Relaxed structures: TiPt2SSe5

In TiPt2SSe5, every Pt atom was replaced by V, Zr or Mo. Each began in the structure of TiPt2SSe5, and the atoms and the lattice relaxed within its symmetry.

TiPt2SSe5 (P3m1), relaxed in r2SCAN+rVV10 (VASP):
{"group": "P3m1", "cell": {"a": 3.643, "c": 16.838}, "sites": [["Pt", "1b", "1/3", "2/3", 0.6639], ["Pt", "1b", "1/3", "2/3", 0.9957], ["S", "1a", 0, 0, 0.5924], ["Se", "1a", 0, 0, 0.2496], ["Se", "1a", 0, 0, 0.9156], ["Se", "1c", "2/3", "1/3", 0.0759], ["Se", "1c", "2/3", "1/3", 0.4259], ["Se", "1c", "2/3", "1/3", 0.7428], ["Ti", "1b", "1/3", "2/3", 0.338]]}

TiV2SSe5 (P3m1), spin-polarized, relaxed in rev-vdW-DF2 (VASP):
{"group": "P3m1", "cell": {"a": 3.374, "c": 18.09}, "sites": [["S", "1a", 0, 0, 0.5847], ["Se", "1a", 0, 0, 0.2489], ["Se", "1a", 0, 0, 0.9124], ["Se", "1c", "2/3", "1/3", 0.0844], ["Se", "1c", "2/3", "1/3", 0.4274], ["Se", "1c", "2/3", "1/3", 0.7471], ["Ti", "1b", "1/3", "2/3", 0.3381], ["V", "1b", "1/3", "2/3", 0.6586], ["V", "1b", "1/3", "2/3", 0.9984]]}

TiZr2SSe5 (P3m1), relaxed in rev-vdW-DF2 (VASP):
{"group": "P3m1", "cell": {"a": 3.67, "c": 18.113}, "sites": [["S", "1a", 0, 0, 0.579], ["Se", "1a", 0, 0, 0.2536], ["Se", "1a", 0, 0, 0.9116], ["Se", "1c", "2/3", "1/3", 0.0926], ["Se", "1c", "2/3", "1/3", 0.4179], ["Se", "1c", "2/3", "1/3", 0.7497], ["Ti", "1b", "1/3", "2/3", 0.3358], ["Zr", "1b", "1/3", "2/3", 0.0021], ["Zr", "1b", "1/3", "2/3", 0.6578]]}

TiMo2SSe5 (P3m1), unstable to distortion according to a learned potential, relaxed in rev-vdW-DF2 (VASP):
{"group": "P3m1", "cell": {"a": 3.352, "c": 18.597}, "sites": [["Mo", "1b", "1/3", "2/3", 0.0011], ["Mo", "1b", "1/3", "2/3", 0.6565], ["S", "1a", 0, 0, 0.5773], ["Se", "1a", 0, 0, 0.251], ["Se", "1a", 0, 0, 0.9105], ["Se", "1c", "2/3", "1/3", 0.0915], ["Se", "1c", "2/3", "1/3", 0.4256], ["Se", "1c", "2/3", "1/3", 0.7481], ["Ti", "1b", "1/3", "2/3", 0.3384]]}

TiZr2SSe5 (P3m1), held on the lattice of TiPt2SSe5, relaxed in r2SCAN+rVV10 (VASP):
{"group": "P3m1", "cell": {"a": 3.643, "c": 16.836}, "sites": [["S", "1a", 0, 0, 0.5734], ["Se", "1a", 0, 0, 0.2504], ["Se", "1a", 0, 0, 0.9071], ["Se", "1c", "2/3", "1/3", 0.0977], ["Se", "1c", "2/3", "1/3", 0.422], ["Se", "1c", "2/3", "1/3", 0.7536], ["Ti", "1b", "1/3", "2/3", 0.3363], ["Zr", "1b", "1/3", "2/3", 0.0023], ["Zr", "1b", "1/3", "2/3", 0.6571]]}

TiZr2SSe5 (P3m1), held on the lattice of TiPt2SSe5, relaxed in rev-vdW-DF2 (VASP):
{"group": "P3m1", "cell": {"a": 3.667, "c": 16.163}, "sites": [["S", "1a", 0, 0, 0.5706], ["Se", "1a", 0, 0, 0.2484], ["Se", "1a", 0, 0, 0.9043], ["Se", "1c", "2/3", "1/3", 0.101], ["Se", "1c", "2/3", "1/3", 0.4243], ["Se", "1c", "2/3", "1/3", 0.7559], ["Ti", "1b", "1/3", "2/3", 0.3368], ["Zr", "1b", "1/3", "2/3", 0.0024], ["Zr", "1b", "1/3", "2/3", 0.6562]]}
